Hf3VCo4 (P4/mmm)

This crystal was derived from Hf3TaFe4 (P4/mmm) by replacing Ta by V, then replacing Fe by Co.

How was it computed?
Structure relaxed by PBEsol in the program VASP. Also run on that structure: the hybrid HSEsol (our DFT code).

Computing times, on virtual CPUs of a shared AMD EPYC server
Method | k-points | One run
PBEsol (VASP) | 13×13×3 | not given
r2SCAN (our DFT code) | 13×13×3 | 78 s on 1 CPU
HSEsol (our DFT code) | 11×11×3 | 66 s on 16 CPUs
PBEsol+DMFT (w2dynamics) | 12×12×4 | not given
One run is the wall time to compute the 8-atom cell from scratch, at fixed geometry with those k-points, plus any analysis of its bands, orbitals and charges, which differs between methods. DMFT's k-points and times are for primitive cells, which can have fewer atoms, and one run covers its bands and all the iterations of its loop.

In a related crystal, the magnetocrystalline anisotropy (positive for an easy axis) still moved with levels on about a quarter more k-points along each axis than its usual fine mesh. The anisotropy is the energy with the spins across an axis, as a mean over such directions, less that with them along it. Here that axis is the crystal's main axis of symmetry. It is the spin-orbit part alone, with no dipolar or shape energy, for a perfectly ordered crystal at 0 K, from the magnetic force theorem on a finer k-mesh than the one listed (in the first method, 21×21×5). In tests on 17 metals, PBEsol gave the measured sign for 16, but came within a factor of two for only 10. HSEsol tends to make a metal's bands too wide and its moments too large, so a GGA is often nearer to measurement. HSEsol is HSE06's screened hybrid on PBEsol in place of PBE. Bulk Hf3VCo4 was computed with parallel spins. At its relaxed geometry under PBEsol, one antiparallel start ends within 15 meV per magnetic atom, so the true order is left open.

What does the calculation predict?
Property | Method and value
Formation energy (eV/atom) | PBEsol gives −0.285
Spin moment per atom (μB) | PBEsol gives 0.50, HSEsol gives 0.65
Volume per atom (Å³) | PBEsol gives 14.20
Magnetocrystalline anisotropy (positive for an easy axis), in meV/atom | PBEsol gives −0.044

It has no band gap in PBEsol, and the states at the Fermi level are mainly Co d and V d. It has none in HSEsol either. Local-orbital LDA in the program SIESTA disagrees on the spin moment per atom, giving 0.00 μB. LDA in our DFT code disagrees on the spin moment per atom, giving 0.00 μB. Dynamical mean-field theory (PBEsol+DMFT in w2dynamics; U = 7.3 eV and J = 0.88 eV on Co d; U = 4.9 eV and J = 0.64 eV on V d) describes the paramagnet at 600 K. Such results depend on U and J. The paramagnet is a Fermi liquid. It has a mass enhancement of 1.8 and no large unscreened d moment.

What is known of its stability?
At 0 K, PBEsol in our DFT code finds no imaginary vibration at the zone centre, though the machine-learned potential MACE-MPA-0 finds it unstable, with imaginary vibration in a supercell of 32 atoms (down to 62i cm⁻¹).

Where are the atoms?
data_Hf3VCo4
_symmetry_space_group_name_H-M 'P4/mmm'
_symmetry_Int_Tables_number 123
_cell_length_a 3.065
_cell_length_b 3.065
_cell_length_c 12.097
_cell_angle_alpha 90
_cell_angle_beta 90
_cell_angle_gamma 90
loop_
_atom_site_label
_atom_site_fract_x
_atom_site_fract_y
_atom_site_fract_z
Co1 0.5 0.5 0.1302
Co2 0.5 0.5 0.3915
Hf1 0 0 0
Hf2 0 0 0.2604
V1 0 0 0.5